Computed properties of Y4PN3 (Pm-3m)

Y4PN3 was modelled from YS (Fm-3m) by replacing 25% of the S by P in an ordered pattern, then replacing S by Te, then replacing Te by N.

PBE: plane-wave DFT (VASP), gave the structure
SevenNet-l3i5: machine-learned potential, relaxed for itself
LDA: plane-wave DFT (GPAW), relaxed for itself

Computing times, on virtual CPUs of a shared server
Method | k-points | One run
PBE (VASP) | 7×7×7 | not given
LDA (GPAW) | 7×7×7 | 3.3 min on 2 CPUs
r2SCAN+rVV10 (VASP) | 7×7×7 | not given
SevenNet-l3i5 | n/a | under 1 s on 1 CPU
One run is the wall time to compute the 8-atom cell from scratch, at fixed geometry with those k-points, plus any analysis of its bands, orbitals and charges, which differs between methods.

The formation energy's elemental references include orthorhombic P.

The crystal is cubic (Pm-3m). Its primitive cell in POSCAR format:
Y4PN3
1.0
-5.1344 0 0
0 0 5.1344
0 5.1344 0
P N Y
1 3 4
Direct
0 0 0
0 0.5 0.5
0.5 0 0.5
0.5 0.5 0
0.5 0.5 0.5
0.5 0 0
0 0.5 0
0 0 0.5

Formation energy (eV/atom): PBE gives −1.432, SevenNet-l3i5 gives −1.455, LDA gives −1.691
Volume per atom (Å³): PBE gives 16.92, SevenNet-l3i5 gives 16.97, LDA gives 15.91
Bulk modulus (GPa): PBE gives 125, SevenNet-l3i5 gives 113
Shear modulus (GPa): PBE gives 95, SevenNet-l3i5 gives 78
Highest TO phonon at Γ (cm⁻¹): PBE gives 411, SevenNet-l3i5 gives 407

It has no band gap in PBE.

At 0 K, PBE finds it unstable, with imaginary vibration at the zone centre (down to 120i cm⁻¹).